Computed properties of CuAu5In2 (Pmm2)

This crystal was built from CoAu5In2 (Pmm2; itself made from Au3In by substitution) by replacing Co by Cu.

We optimised the atoms and lattice with plane-wave r2SCAN in VASP, keeping the symmetry. For comparison we relaxed it with PBEsol (VASP) and the machine-learned potential MACE-MPA-0.

Computing times, on virtual CPUs of a shared Intel Xeon server
Method | k-points | One run
r2SCAN (VASP) | 8×7×8 | 3.6 min on 16 CPUs
PBEsol (VASP) | 8×7×8 | 3.7 min on 2 CPUs
r2SCAN-L (VASP) | 8×7×8 | 2.9 min on 8 CPUs
MACE-MPA-0 | n/a | under 1 s on 1 CPU
One run is the wall time to compute the 8-atom cell from scratch, at fixed geometry with those k-points, plus any analysis of its bands, orbitals and charges, which differs between methods.

The density of states is a broadened average over interpolated bands, and can be 20% or more from the value at the Fermi level itself.

The crystal is orthorhombic (Pmm2). Its primitive cell in POSCAR format:
CuAu5In2
1.0
4.6263 0 0
0 6.0029 0
0 0 5.1274
Cu In Au
1 2 5
Direct
0.5 0 0.309
0.5 0.5 0.328
0 0 0.6598
0 0.5 0.6823
0 0.7589 0.18
0.5 0.7603 0.8304
0 0.2411 0.18
0.5 0.2397 0.8304

Property | Method and value
Formation energy (eV/atom) | r2SCAN gives −0.124, PBEsol gives −0.121, MACE-MPA-0 gives −0.104
Volume per atom (Å³) | r2SCAN gives 17.80, PBEsol gives 17.29, MACE-MPA-0 gives 18.31
Bulk modulus (GPa) | MACE-MPA-0 gives 104
Density of states at E_F (states/eV per atom) | r2SCAN gives 0.31, PBEsol gives 0.32

It has no band gap in r2SCAN.

At 0 K, MACE-MPA-0 finds no imaginary vibration in a supercell of 64 atoms.